Orthorhombic NbCuCoAg from first principles

This crystal was modelled from NbRuCoAg (Pmmm; itself made from NbRu3 by substitution) by replacing Ru by Cu.

Structure relaxed by PBEsol in the program GPAW. Relaxed separately: the machine-learned potential MACE-MPA-0.

Computing times, on virtual CPUs of a shared Intel Xeon server
Method | k-points | One run
PBEsol (GPAW) | 10×10×11 | 3 min on 2 CPUs
MACE-MPA-0 | n/a | under 1 s on 1 CPU
One run is the wall time to compute the 4-atom cell from scratch, at fixed geometry with those k-points, plus any analysis of its bands, orbitals and charges, which differs between methods.

The cell's proportions changed by 36% as it relaxed. A machine-learned potential finds that this structure, once disturbed, distorts and gains at least 15 meV per atom. The properties listed below are for a state with no moment on Co. The Fermi velocity is from interpolated bands, which at times puts it 10 to 20% too low. The density of states is a broadened average over interpolated bands, and can be 20% or more from the value at the Fermi level itself.

data_NbCuCoAg
_symmetry_space_group_name_H-M 'Pmmm'
_symmetry_Int_Tables_number 47
_cell_length_a 3.066
_cell_length_b 4.003
_cell_length_c 4.519
_cell_angle_alpha 90
_cell_angle_beta 90
_cell_angle_gamma 90
loop_
_atom_site_label
_atom_site_fract_x
_atom_site_fract_y
_atom_site_fract_z
Co1 0.5 0.5 0
Nb1 0 0 0
Cu1 0.5 0 0.5
Ag1 0 0.5 0.5

Property | PBEsol | MACE-MPA-0
Formation energy (eV/atom) | 0.215 | 0.246
Volume per atom (Å³) | 13.86 | 14.68
Bulk modulus (GPa) | n/a | 149
Density of states at E_F (states/eV per atom) | 0.87 | n/a
Mean Fermi velocity (10⁵ m/s) | 3.5 | n/a

It has no band gap in PBEsol, and the states at the Fermi level are mainly Co d and Nb d.

At 0 K, MACE-MPA-0 finds it unstable, with imaginary vibration at the zone centre (down to 57i cm⁻¹). In PBEsol it is unstable against its elements.